Relaxed structures: MnTiO3

In MnTiO3, one Ti atom in 8 was replaced by Nb or In. All runs used one cell of 40 atoms, in which the atoms and the lattice relaxed.

MnTiO3 (R-3), spin-polarized, relaxed in PBEsol (VASP):
{"group": "R-3", "cell": {"a": 5.077, "c": 14.093}, "sites": [["Mn", "6c", 0, 0, 0.3562], ["O", "18f", 0.0169, 0.6462, 0.4212], ["Ti", "6c", 0, 0, 0.1472]]}

Nb substituting for Ti in MnTiO3 (R-3), 1 in 8, spin-polarized, relaxed in PBEsol (VASP):
{"group": "R3", "cell": {"a": 10.19, "c": 14.143}, "sites": [["Mn", "3a", 0, 0, 0.3541], ["Mn", "3a", 0, 0, 0.6394], ["Mn", "9b", 0.0025, 0.501, 0.357], ["Mn", "9b", 0.1667, 0.3372, 0.9785], ["Nb", "3a", 0, 0, 0.8524], ["O", "9b", 0.0083, 0.8229, 0.5787], ["O", "9b", 0.0097, 0.3233, 0.5784], ["O", "9b", 0.01, 0.8524, 0.2453], ["O", "9b", 0.0173, 0.1749, 0.0875], ["O", "9b", 0.0184, 0.6759, 0.0881], ["O", "9b", 0.1584, 0.4828, 0.0873], ["O", "9b", 0.1599, 0.013, 0.7547], ["O", "9b", 0.1727, 0.6826, 0.5802], ["Ti", "3a", 0, 0, 0.1468], ["Ti", "9b", 0.0023, 0.5009, 0.852], ["Ti", "9b", 0.0074, 0.5046, 0.148]]}

In substituting for Ti in MnTiO3 (R-3), 1 in 8, spin-polarized, relaxed in PBEsol (VASP):
{"group": "R3", "cell": {"a": 10.216, "c": 14.064}, "sites": [["In", "3a", 0, 0, 0.8599], ["Mn", "3a", 0, 0, 0.3552], ["Mn", "3a", 0, 0, 0.6455], ["Mn", "9b", 0.0008, 0.4991, 0.3541], ["Mn", "9b", 0.1684, 0.3384, 0.9764], ["O", "9b", 0.0059, 0.8269, 0.577], ["O", "9b", 0.007, 0.3216, 0.5786], ["O", "9b", 0.012, 0.8542, 0.2448], ["O", "9b", 0.0162, 0.6729, 0.0884], ["O", "9b", 0.0186, 0.1752, 0.0868], ["O", "9b", 0.159, 0.4819, 0.087], ["O", "9b", 0.1612, 0.6928, 0.5868], ["O", "9b", 0.1654, 0.0071, 0.7523], ["Ti", "3a", 0, 0, 0.1454], ["Ti", "9b", 0.0001, 0.5012, 0.8523], ["Ti", "9b", 0.0048, 0.5019, 0.1468]]}

In substituting for Ti in MnTiO3 (R-3), 1 in 8, spin-polarized, relaxed in r2SCAN (VASP):
{"group": "R3", "cell": {"a": 10.31, "c": 14.167}, "sites": [["In", "3a", 0, 0, 0.8589], ["Mn", "3a", 0, 0, 0.3577], ["Mn", "3a", 0, 0, 0.6438], ["Mn", "9b", 0.0002, 0.4987, 0.3555], ["Mn", "9b", 0.1678, 0.8308, 0.9745], ["O", "9b", 0.0052, 0.8243, 0.5762], ["O", "9b", 0.0061, 0.3191, 0.5783], ["O", "9b", 0.0149, 0.8562, 0.2442], ["O", "9b", 0.0175, 0.6721, 0.0887], ["O", "9b", 0.0202, 0.1742, 0.0877], ["O", "9b", 0.1562, 0.4795, 0.088], ["O", "9b", 0.1651, 0.6963, 0.5855], ["O", "9b", 0.1658, 0.0083, 0.7534], ["Ti", "3a", 0, 0, 0.1461], ["Ti", "9b", 0.004, 0.5016, 0.1468], ["Ti", "9b", 0.1663, 0.8328, 0.1857]]}
